Relaxed structures: Al2Cu

Films of Al2Cu with (10-10) faces were cut to different thicknesses. Each has the bulk's composition, and bare surfaces. Indices refer to the conventional cell of the ordered crystal (P-3m1). On the cubic axes of the simpler crystal in which Al and Cu aren't told apart, (10-10) is of the type {211}. The in-plane lattice was held at the bulk's, and all atoms relaxed.

The (10-10) surface of Al2Cu (P-3m1), 4.9 Å film, relaxed in PBEsol (GPAW):
6
Lattice="2.8477 0 0 0 6.1677 0 0 0 17.1023" pbc="T T F"
Al 0 1.744 6.756
Cu 1.424 6.101 7.514
Al 0 4.124 7.756
Al 1.424 2.044 9.346
Cu 0 0.067 9.588
Al 1.424 4.423 10.346

The (10-10) surface of Al2Cu (P-3m1), 7.4 Å film, relaxed in PBEsol (GPAW):
9
Lattice="2.8477 0 0 0 6.1677 0 0 0 19.5636" pbc="T T F"
Al 0 1.57 6.728
Cu 1.424 5.976 7.714
Al 0 3.976 7.832
Al 1.424 1.932 9.167
Cu 0 0 9.782
Al 1.424 4.236 10.397
Al 0 2.192 11.732
Cu 1.424 0.192 11.85
Al 0 4.597 12.835

The (10-10) surface of Al2Cu (P-3m1), 9.8 Å film, relaxed in PBEsol (GPAW):
12
Lattice="2.8477 0 0 0 6.1677 0 0 0 22.025" pbc="T T F"
Al 0 1.677 6.678
Cu 1.424 6.076 7.719
Al 0 4.079 7.827
Al 1.424 1.966 9.115
Cu 0 0.015 9.902
Al 1.424 4.203 10.472
Al 0 1.964 11.553
Cu 1.424 6.153 12.123
Al 0 4.201 12.91
Al 1.424 2.089 14.198
Cu 0 0.091 14.306
Al 1.424 4.491 15.347

The (10-10) surface of Al2Cu (P-3m1), 12.3 Å film, relaxed in PBEsol (GPAW):
15
Lattice="2.8477 0 0 0 6.1677 0 0 0 24.4864" pbc="T T F"
Al 0 1.772 6.733
Cu 1.424 6.156 7.723
Al 0 4.167 7.91
Al 1.424 2.034 9.127
Cu 0 0.061 9.906
Al 1.424 4.278 10.505
Al 0 1.983 11.524
Cu 1.424 0 12.243
Al 0 4.185 12.962
Al 1.424 1.89 13.982
Cu 0 6.106 14.581
Al 1.424 4.134 15.36
Al 0 2.001 16.577
Cu 1.424 0.012 16.763
Al 0 4.395 17.753
